Relaxed structures: CaBi2O6

In CaBi2O6, a fraction x of the Bi atoms was replaced by As. Every composition used one cell of 9 atoms with 2 of these sites, and the atoms and the lattice relaxed.

CaAs2O6 (P-31m), relaxed in r2SCAN:
{"group": "P-31m", "cell": {"a": 4.841, "c": 5.097}, "sites": [["As", "2d", "1/3", "2/3", 0.5], ["Ca", "1a", 0, 0, 0], ["O", "6k", 0, 0.3769, 0.298]]}

CaAs2O6 (P-31m), relaxed in PBEsol:
{"group": "P-31m", "cell": {"a": 4.855, "c": 5.08}, "sites": [["As", "2d", "1/3", "2/3", 0.5], ["Ca", "1a", 0, 0, 0], ["O", "6k", 0, 0.3766, 0.2955]]}
